Relaxed structures: Pd6AlIn

In Pd6AlIn, a fraction x of the Pd atoms was replaced by Pt. Every composition used one cell of 8 atoms with 6 of these sites, and the atoms and the lattice relaxed.

Pd6AlIn (Fm-3m), relaxed in r2SCAN (our DFT code):
{"group": "Fm-3m", "cell": {"a": 7.877}, "sites": [["Al", "4a", 0, 0, 0], ["In", "4b", 0, 0, 0.5], ["Pd", "24d", 0, 0.25, 0.25]]}

Pd6AlIn (Fm-3m), relaxed in PBEsol (our DFT code):
{"group": "Fm-3m", "cell": {"a": 7.826}, "sites": [["Al", "4a", 0, 0, 0], ["In", "4b", 0, 0, 0.5], ["Pd", "24d", 0, 0.25, 0.25]]}

Pd6AlIn (Fm-3m), relaxed in optB86b-vdW (VASP):
{"group": "Fm-3m", "cell": {"a": 7.885}, "sites": [["Al", "4a", 0, 0, 0], ["In", "4b", 0, 0, 0.5], ["Pd", "24d", 0, 0.25, 0.25]]}

Pd6AlIn (Fm-3m), relaxed in r2SCAN+D3(BJ) (our DFT code):
{"group": "Fm-3m", "cell": {"a": 7.831}, "sites": [["Al", "4a", 0, 0, 0], ["In", "4b", 0, 0, 0.5], ["Pd", "24d", 0, 0.25, 0.25]]}

Pd6AlIn (Fm-3m), relaxed in SCAN+rVV10 (VASP):
{"group": "Fm-3m", "cell": {"a": 7.83}, "sites": [["Al", "4a", 0, 0, 0], ["In", "4b", 0, 0, 0.5], ["Pd", "24d", 0, 0.25, 0.25]]}

Pd6AlIn (Fm-3m), relaxed in HSE06 (our DFT code):
{"group": "Fm-3m", "cell": {"a": 7.884}, "sites": [["Al", "4a", 0, 0, 0], ["In", "4b", 0, 0, 0.5], ["Pd", "24d", 0, 0.25, 0.25]]}

Pd6AlIn (Fm-3m), relaxed in optB88-vdW (CP2K):
{"group": "Fm-3m", "cell": {"a": 7.968}, "sites": [["Al", "4a", 0, 0, 0], ["In", "4b", 0, 0, 0.5], ["Pd", "24d", 0, 0.25, 0.25]]}

Pd4Pt2AlIn (I4/mmm), relaxed in PBEsol (our DFT code):
{"group": "I4/mmm", "cell": {"a": 5.55, "c": 7.824}, "sites": [["Al", "2a", 0, 0, 0], ["In", "2b", 0, 0, 0.5], ["Pd", "8f", 0.25, 0.25, 0.25], ["Pt", "4c", 0, 0.5, 0]]}

Pd4Pt2AlIn (I4/mmm), relaxed in r2SCAN+D3(BJ) (our DFT code):
{"group": "I4/mmm", "cell": {"a": 5.55, "c": 7.835}, "sites": [["Al", "2a", 0, 0, 0], ["In", "2b", 0, 0, 0.5], ["Pd", "8f", 0.25, 0.25, 0.25], ["Pt", "4c", 0, 0.5, 0]]}

Pd4Pt2AlIn (I4/mmm), relaxed in SCAN+rVV10 (VASP):
{"group": "I4/mmm", "cell": {"a": 5.531, "c": 7.813}, "sites": [["Al", "2a", 0, 0, 0], ["In", "2b", 0, 0, 0.5], ["Pd", "8f", 0.25, 0.25, 0.25], ["Pt", "4c", 0, 0.5, 0]]}

Pd4Pt2AlIn (I4/mmm), relaxed in HSE06 (our DFT code):
{"group": "I4/mmm", "cell": {"a": 5.605, "c": 7.793}, "sites": [["Al", "2a", 0, 0, 0], ["In", "2b", 0, 0, 0.5], ["Pd", "8f", 0.25, 0.25, 0.25], ["Pt", "4c", 0, 0.5, 0]]}

Pd3Pt3AlIn (C2/m), relaxed in PBEsol (our DFT code):
{"group": "C2/m", "cell": {"a": 7.836, "b": 7.852, "c": 5.528, "beta": 134.72}, "sites": [["Al", "2a", 0, 0, 0], ["In", "2b", 0, 0.5, 0], ["Pd", "2d", 0, 0.5, 0.5], ["Pd", "4e", 0.25, 0.25, 0], ["Pt", "2c", 0, 0, 0.5], ["Pt", "4f", 0.25, 0.25, 0.5]]}

Pd3Pt3AlIn (C2/m), relaxed in optB86b-vdW (VASP):
{"group": "C2/m", "cell": {"a": 7.898, "b": 7.91, "c": 5.569, "beta": 134.72}, "sites": [["Al", "2a", 0, 0, 0], ["In", "2b", 0, 0.5, 0], ["Pd", "2d", 0, 0.5, 0.5], ["Pd", "4e", 0.25, 0.25, 0], ["Pt", "2c", 0, 0, 0.5], ["Pt", "4f", 0.25, 0.25, 0.5]]}

Pd3Pt3AlIn (C2/m), relaxed in r2SCAN+D3(BJ) (our DFT code):
{"group": "C2/m", "cell": {"a": 7.848, "b": 7.854, "c": 5.528, "beta": 134.76}, "sites": [["Al", "2a", 0, 0, 0], ["In", "2b", 0, 0.5, 0], ["Pd", "2d", 0, 0.5, 0.5], ["Pd", "4e", 0.25, 0.25, 0], ["Pt", "2c", 0, 0, 0.5], ["Pt", "4f", 0.25, 0.25, 0.5]]}

Pd3Pt3AlIn (C2/m), relaxed in SCAN+rVV10 (VASP):
{"group": "C2/m", "cell": {"a": 7.809, "b": 7.808, "c": 5.503, "beta": 134.71}, "sites": [["Al", "2a", 0, 0, 0], ["In", "2b", 0, 0.5, 0], ["Pd", "2d", 0, 0.5, 0.5], ["Pd", "4e", 0.25, 0.25, 0], ["Pt", "2c", 0, 0, 0.5], ["Pt", "4f", 0.25, 0.25, 0.5]]}

Pd3Pt3AlIn (C2/m), relaxed in HSE06 (our DFT code):
{"group": "C2/m", "cell": {"a": 7.771, "b": 7.918, "c": 5.539, "beta": 134.05}, "sites": [["Al", "2a", 0, 0, 0], ["In", "2b", 0, 0.5, 0], ["Pd", "2d", 0, 0.5, 0.5], ["Pd", "4e", 0.25, 0.25, 0], ["Pt", "2c", 0, 0, 0.5], ["Pt", "4f", 0.25, 0.25, 0.5]]}

Pd3Pt3AlIn (C2/m), relaxed in optB88-vdW (CP2K):
{"group": "C2/m", "cell": {"a": 7.96, "b": 7.98, "c": 5.617, "beta": 134.59}, "sites": [["Al", "2a", 0, 0, 0], ["In", "2b", 0, 0.5, 0], ["Pd", "2d", 0, 0.5, 0.5], ["Pd", "4e", 0.25, 0.25, 0], ["Pt", "2c", 0, 0, 0.5], ["Pt", "4f", 0.25, 0.25, 0.5]]}

PdPt5AlIn (Immm), relaxed in PBEsol (our DFT code):
{"group": "Immm", "cell": {"a": 5.547, "b": 5.579, "c": 7.858}, "sites": [["Al", "2a", 0, 0, 0], ["In", "2c", 0, 0, 0.5], ["Pd", "2d", 0, 0.5, 0], ["Pt", "2b", 0, 0.5, 0.5], ["Pt", "8k", 0.25, 0.25, 0.25]]}

PdPt5AlIn (Immm), relaxed in r2SCAN+D3(BJ) (our DFT code):
{"group": "Immm", "cell": {"a": 5.545, "b": 5.58, "c": 7.859}, "sites": [["Al", "2a", 0, 0, 0], ["In", "2c", 0, 0, 0.5], ["Pd", "2d", 0, 0.5, 0], ["Pt", "2b", 0, 0.5, 0.5], ["Pt", "8k", 0.25, 0.25, 0.25]]}

PdPt5AlIn (Immm), relaxed in SCAN+rVV10 (VASP):
{"group": "Immm", "cell": {"a": 5.502, "b": 5.537, "c": 7.812}, "sites": [["Al", "2a", 0, 0, 0], ["In", "2c", 0, 0, 0.5], ["Pd", "2d", 0, 0.5, 0], ["Pt", "2b", 0, 0.5, 0.5], ["Pt", "8k", 0.25, 0.25, 0.25]]}

PdPt5AlIn (Immm), relaxed in HSE06 (our DFT code):
{"group": "Immm", "cell": {"a": 5.557, "b": 5.593, "c": 7.89}, "sites": [["Al", "2a", 0, 0, 0], ["In", "2c", 0, 0, 0.5], ["Pd", "2d", 0, 0.5, 0], ["Pt", "2b", 0, 0.5, 0.5], ["Pt", "8k", 0.25, 0.25, 0.25]]}

Pt6AlIn (Fm-3m), relaxed in PBEsol (our DFT code):
{"group": "Fm-3m", "cell": {"a": 7.874}, "sites": [["Al", "4a", 0, 0, 0], ["In", "4b", 0, 0, 0.5], ["Pt", "24d", 0, 0.25, 0.25]]}

Pt6AlIn (Fm-3m), relaxed in r2SCAN+D3(BJ) (our DFT code):
{"group": "Fm-3m", "cell": {"a": 7.872}, "sites": [["Al", "4a", 0, 0, 0], ["In", "4b", 0, 0, 0.5], ["Pt", "24d", 0, 0.25, 0.25]]}

Pt6AlIn (Fm-3m), relaxed in SCAN+rVV10 (VASP):
{"group": "Fm-3m", "cell": {"a": 7.806}, "sites": [["Al", "4a", 0, 0, 0], ["In", "4b", 0, 0, 0.5], ["Pt", "24d", 0, 0.25, 0.25]]}

Pt6AlIn (Fm-3m), relaxed in HSE06 (our DFT code):
{"group": "Fm-3m", "cell": {"a": 7.891}, "sites": [["Al", "4a", 0, 0, 0], ["In", "4b", 0, 0, 0.5], ["Pt", "24d", 0, 0.25, 0.25]]}
